Relaxed structures: GaAlSb2

The amount of Zn in GaAlSb2 was varied, by putting it in place of one Al atom in cells of 36 and 16 atoms. In each cell the atoms and the lattice relaxed.

Zn substituting for Al in GaAlSb2 (P3m1), 11.1% Zn, relaxed in PBE (VASP):
{"group": "R3m", "cell": {"a": 13.143, "c": 21.643}, "sites": [["Al", "3a", 0, 0, 0.1108], ["Al", "3a", 0, 0, 0.4446], ["Al", "18c", 0.0022, 0.3338, 0.4438], ["Ga", "9b", 0.2196, 0.1098, 0.9454], ["Ga", "9b", 0.2218, 0.4436, 0.2794], ["Ga", "9b", 0.2219, 0.4439, 0.9444], ["Sb", "3a", 0, 0, 0.236], ["Sb", "3a", 0, 0, 0.5698], ["Sb", "3a", 0, 0, 0.9006], ["Sb", "9b", 0.2188, 0.1094, 0.7363], ["Sb", "9b", 0.2218, 0.4435, 0.7364], ["Sb", "9b", 0.2222, 0.4444, 0.069], ["Sb", "18c", 0.0009, 0.3335, 0.5691], ["Zn", "3a", 0, 0, 0.7778]]}

Zn substituting for Al in GaAlSb2 (P3m1), 25% Zn, relaxed in PBE (VASP):
16
Lattice="-2.1795 -3.7769 -7.213 2.1812 3.776 -7.213 8.7582 -0.0212 -0.001" pbc="T T T"
Sb 2.19 1.253 -11.766
Sb 6.567 1.231 -11.736
Ga 0.015 0.021 -10.781
Ga 4.356 0.003 -10.794
Sb -0.005 -0.041 -8.105
Sb 4.379 -0.011 -8.098
Al 4.383 -2.568 -7.242
Zn 0.021 -2.53 -7.207
Al 2.167 1.267 -7.227
Al 6.596 1.264 -7.242
Sb 2.181 1.258 -4.511
Sb 6.577 1.25 -4.523
Ga -0.012 -0.023 -3.568
Ga 4.385 -0.014 -3.599
Sb 0.032 0.025 -0.892
Sb 4.341 0.011 -0.916
